Relaxed structures: PtSbTe

In PtSbTe, one Pt atom in 8 was replaced by Cu, Sn or Bi. All runs used one cell of 24 atoms, in which the atoms and the lattice relaxed.

PtSbTe (P213), relaxed in r2SCAN:
{"group": "P2_13", "cell": {"a": 6.604}, "sites": [["Pt", "4a", 0.006, 0.006, 0.006], ["Sb", "4a", 0.1265, 0.8735, 0.3735], ["Te", "4a", 0.1264, 0.6264, 0.8736]]}

PtSbTe (P213), relaxed in PBEsol:
{"group": "P2_13", "cell": {"a": 6.543}, "sites": [["Pt", "4a", 0.004, 0.004, 0.004], ["Sb", "4a", 0.1288, 0.8712, 0.3712], ["Te", "4a", 0.1276, 0.6276, 0.8724]]}

PtSbTe (P213), relaxed in HSEsol:
{"group": "P2_13", "cell": {"a": 6.507}, "sites": [["Pt", "4a", 0.0041, 0.0041, 0.0041], ["Sb", "4a", 0.1278, 0.8722, 0.3722], ["Te", "4a", 0.1267, 0.6267, 0.8733]]}

PtSbTe (P213), relaxed in HSE06:
{"group": "P2_13", "cell": {"a": 6.563}, "sites": [["Pt", "4a", 0.0046, 0.0046, 0.0046], ["Sb", "4a", 0.127, 0.873, 0.373], ["Te", "4a", 0.1264, 0.6264, 0.8736]]}

Cu substituting for Pt in PtSbTe (P213), 1 in 8, relaxed in r2SCAN:
{"group": "R3", "cell": {"a": 9.356, "c": 22.74}, "sites": [["Cu", "3a", 0, 0, 0.003], ["Pt", "3a", 0, 0, 0.5035], ["Pt", "9b", 0.005, 0.4957, 0.4992], ["Pt", "9b", 0.0051, 0.4985, 0.9996], ["Sb", "3a", 0, 0, 0.3125], ["Sb", "3a", 0, 0, 0.8133], ["Sb", "9b", 0.0015, 0.2508, 0.563], ["Sb", "9b", 0.085, 0.4132, 0.7281], ["Te", "3a", 0, 0, 0.1848], ["Te", "3a", 0, 0, 0.6866], ["Te", "9b", 0.0029, 0.751, 0.938], ["Te", "9b", 0.0858, 0.6699, 0.1042]]}

Cu substituting for Pt in PtSbTe (P213), 1 in 8, relaxed in PBEsol:
{"group": "R3", "cell": {"a": 9.262, "c": 22.526}, "sites": [["Cu", "3a", 0, 0, 0.0019], ["Pt", "3a", 0, 0, 0.5026], ["Pt", "9b", 0.0035, 0.497, 0.4995], ["Pt", "9b", 0.0036, 0.4995, 0.9998], ["Sb", "3a", 0, 0, 0.3134], ["Sb", "3a", 0, 0, 0.8144], ["Sb", "9b", 0.0836, 0.4161, 0.2293], ["Sb", "9b", 0.088, 0.4129, 0.7273], ["Te", "3a", 0, 0, 0.1843], ["Te", "3a", 0, 0, 0.6861], ["Te", "9b", 0.0051, 0.7537, 0.9388], ["Te", "9b", 0.0845, 0.6683, 0.1044]]}

Cu substituting for Pt in PtSbTe (P213), 1 in 8, relaxed in HSE06:
{"group": "R3", "cell": {"a": 9.308, "c": 22.585}, "sites": [["Cu", "3a", 0, 0, 0.0024], ["Pt", "3a", 0, 0, 0.503], ["Pt", "9b", 0.0043, 0.4997, 0.9999], ["Pt", "9b", 0.0046, 0.497, 0.4996], ["Sb", "3a", 0, 0, 0.3123], ["Sb", "3a", 0, 0, 0.8134], ["Sb", "9b", 0.0014, 0.2508, 0.563], ["Sb", "9b", 0.0843, 0.4115, 0.7283], ["Te", "3a", 0, 0, 0.1842], ["Te", "3a", 0, 0, 0.6865], ["Te", "9b", 0.0026, 0.7498, 0.9378], ["Te", "9b", 0.0864, 0.6708, 0.1042]]}

Sn substituting for Pt in PtSbTe (P213), 1 in 8, relaxed in r2SCAN:
{"group": "R3", "cell": {"a": 9.502, "c": 22.999}, "sites": [["Pt", "3a", 0, 0, 0.5034], ["Pt", "9b", 0.0062, 0.5009, 0.9983], ["Pt", "9b", 0.008, 0.4965, 0.4998], ["Sb", "3a", 0, 0, 0.311], ["Sb", "3a", 0, 0, 0.813], ["Sb", "9b", 0.061, 0.3916, 0.7331], ["Sb", "9b", 0.0863, 0.4174, 0.2288], ["Sn", "3a", 0, 0, 0.0081], ["Te", "3a", 0, 0, 0.1836], ["Te", "3a", 0, 0, 0.6857], ["Te", "9b", 0.0003, 0.7367, 0.934], ["Te", "9b", 0.0869, 0.6711, 0.1043]]}

Sn substituting for Pt in PtSbTe (P213), 1 in 8, relaxed in PBEsol:
{"group": "R3", "cell": {"a": 9.401, "c": 22.805}, "sites": [["Pt", "3a", 0, 0, 0.5024], ["Pt", "9b", 0.0045, 0.5012, 0.9988], ["Pt", "9b", 0.0058, 0.4987, 0.4999], ["Sb", "3a", 0, 0, 0.3124], ["Sb", "3a", 0, 0, 0.814], ["Sb", "9b", 0.0634, 0.3912, 0.7329], ["Sb", "9b", 0.0873, 0.415, 0.2283], ["Sn", "3a", 0, 0, 0.0076], ["Te", "3a", 0, 0, 0.1824], ["Te", "3a", 0, 0, 0.6845], ["Te", "9b", 0.0019, 0.7372, 0.9343], ["Te", "9b", 0.0854, 0.6676, 0.1047]]}

Sn substituting for Pt in PtSbTe (P213), 1 in 8, relaxed in HSE06:
{"group": "R3", "cell": {"a": 9.446, "c": 22.866}, "sites": [["Pt", "3a", 0, 0, 0.5026], ["Pt", "9b", 0.0054, 0.5024, 0.9987], ["Pt", "9b", 0.0072, 0.4982, 0.5], ["Sb", "3a", 0, 0, 0.3108], ["Sb", "3a", 0, 0, 0.8129], ["Sb", "9b", 0.0605, 0.3906, 0.7333], ["Sb", "9b", 0.0871, 0.4165, 0.2286], ["Sn", "3a", 0, 0, 0.0086], ["Te", "3a", 0, 0, 0.1831], ["Te", "3a", 0, 0, 0.6853], ["Te", "9b", 0.0712, 0.6679, 0.6006], ["Te", "9b", 0.0874, 0.6717, 0.1044]]}

Bi substituting for Pt in PtSbTe (P213), 1 in 8, relaxed in r2SCAN:
{"group": "R3", "cell": {"a": 9.553, "c": 23.061}, "sites": [["Bi", "3a", 0, 0, 0.0066], ["Pt", "3a", 0, 0, 0.5032], ["Pt", "9b", 0.0067, 0.4984, 0.9984], ["Pt", "9b", 0.007, 0.4949, 0.4999], ["Sb", "3a", 0, 0, 0.3111], ["Sb", "3a", 0, 0, 0.8138], ["Sb", "9b", 0.0569, 0.3902, 0.7346], ["Sb", "9b", 0.0863, 0.4187, 0.229], ["Te", "3a", 0, 0, 0.1831], ["Te", "3a", 0, 0, 0.6868], ["Te", "9b", 0.0019, 0.7275, 0.9323], ["Te", "9b", 0.0859, 0.6692, 0.1043]]}

Bi substituting for Pt in PtSbTe (P213), 1 in 8, relaxed in PBEsol:
{"group": "R3", "cell": {"a": 9.443, "c": 22.914}, "sites": [["Bi", "3a", 0, 0, 0.0062], ["Pt", "3a", 0, 0, 0.5022], ["Pt", "9b", 0.005, 0.4997, 0.999], ["Pt", "9b", 0.005, 0.497, 0.5], ["Sb", "3a", 0, 0, 0.3123], ["Sb", "3a", 0, 0, 0.8144], ["Sb", "9b", 0.0584, 0.3889, 0.7345], ["Sb", "9b", 0.088, 0.416, 0.2285], ["Te", "3a", 0, 0, 0.182], ["Te", "3a", 0, 0, 0.6854], ["Te", "9b", 0.0009, 0.7518, 0.438], ["Te", "9b", 0.0025, 0.7288, 0.9324]]}

Bi substituting for Pt in PtSbTe (P213), 1 in 8, relaxed in HSEsol:
{"group": "R3", "cell": {"a": 9.409, "c": 22.738}, "sites": [["Bi", "3a", 0, 0, 0.0064], ["Pt", "3a", 0, 0, 0.5021], ["Pt", "9b", 0.005, 0.4992, 0.999], ["Pt", "9b", 0.0052, 0.4967, 0.5], ["Sb", "3a", 0, 0, 0.3118], ["Sb", "3a", 0, 0, 0.8144], ["Sb", "9b", 0.0579, 0.39, 0.7346], ["Sb", "9b", 0.0878, 0.4173, 0.2286], ["Te", "3a", 0, 0, 0.1823], ["Te", "3a", 0, 0, 0.6866], ["Te", "9b", 0.0012, 0.7272, 0.9322], ["Te", "9b", 0.0856, 0.6683, 0.1044]]}

Bi substituting for Pt in PtSbTe (P213), 1 in 8, relaxed in HSE06:
{"group": "R3", "cell": {"a": 9.497, "c": 22.917}, "sites": [["Bi", "3a", 0, 0, 0.0066], ["Pt", "3a", 0, 0, 0.5024], ["Pt", "9b", 0.0055, 0.4992, 0.9988], ["Pt", "9b", 0.0057, 0.4961, 0.5], ["Sb", "3a", 0, 0, 0.3111], ["Sb", "3a", 0, 0, 0.8139], ["Sb", "9b", 0.057, 0.3902, 0.7347], ["Sb", "9b", 0.0873, 0.4182, 0.2288], ["Te", "3a", 0, 0, 0.1826], ["Te", "3a", 0, 0, 0.6868], ["Te", "9b", 0.0008, 0.7269, 0.9322], ["Te", "9b", 0.086, 0.6691, 0.1043]]}
